Relaxed structures: Ca2TiO4

In Ca2TiO4, every Ca atom was replaced by Mg, Zn or Pb. Each began in the structure of Ca2TiO4, and the atoms and the lattice relaxed within its symmetry.

Mg2TiO4 (I4/mmm), unstable to distortion according to a learned potential, relaxed in HSE06 (VASP):
{"group": "I4/mmm", "cell": {"a": 3.79, "c": 10.697}, "sites": [["Mg", "4e", 0, 0, 0.3542], ["O", "4c", 0, 0.5, 0], ["O", "4e", 0, 0, 0.1774], ["Ti", "2a", 0, 0, 0]]}

Mg2TiO4 (I4/mmm), unstable to distortion according to a learned potential, relaxed in PBEsol (VASP):
{"group": "I4/mmm", "cell": {"a": 3.791, "c": 10.748}, "sites": [["Mg", "4e", 0, 0, 0.3547], ["O", "4c", 0, 0.5, 0], ["O", "4e", 0, 0, 0.1776], ["Ti", "2a", 0, 0, 0]]}

Mg2TiO4 (I4/mmm), unstable to distortion according to a learned potential, relaxed in r2SCAN (VASP):
{"group": "I4/mmm", "cell": {"a": 3.8, "c": 10.733}, "sites": [["Mg", "4e", 0, 0, 0.3545], ["O", "4c", 0, 0.5, 0], ["O", "4e", 0, 0, 0.178], ["Ti", "2a", 0, 0, 0]]}

Zn2TiO4 (I4/mmm), unstable to distortion according to a learned potential, relaxed in HSE06 (VASP):
{"group": "I4/mmm", "cell": {"a": 3.859, "c": 10.358}, "sites": [["O", "4c", 0, 0.5, 0], ["O", "4e", 0, 0, 0.1806], ["Ti", "2a", 0, 0, 0], ["Zn", "4e", 0, 0, 0.358]]}

Zn2TiO4 (I4/mmm), unstable to distortion according to a learned potential, relaxed in PBEsol (VASP):
{"group": "I4/mmm", "cell": {"a": 3.868, "c": 10.259}, "sites": [["O", "4c", 0, 0.5, 0], ["O", "4e", 0, 0, 0.1826], ["Ti", "2a", 0, 0, 0], ["Zn", "4e", 0, 0, 0.3607]]}

Zn2TiO4 (I4/mmm), unstable to distortion according to a learned potential, relaxed in r2SCAN (VASP):
{"group": "I4/mmm", "cell": {"a": 3.866, "c": 10.355}, "sites": [["O", "4c", 0, 0.5, 0], ["O", "4e", 0, 0, 0.1818], ["Ti", "2a", 0, 0, 0], ["Zn", "4e", 0, 0, 0.3587]]}
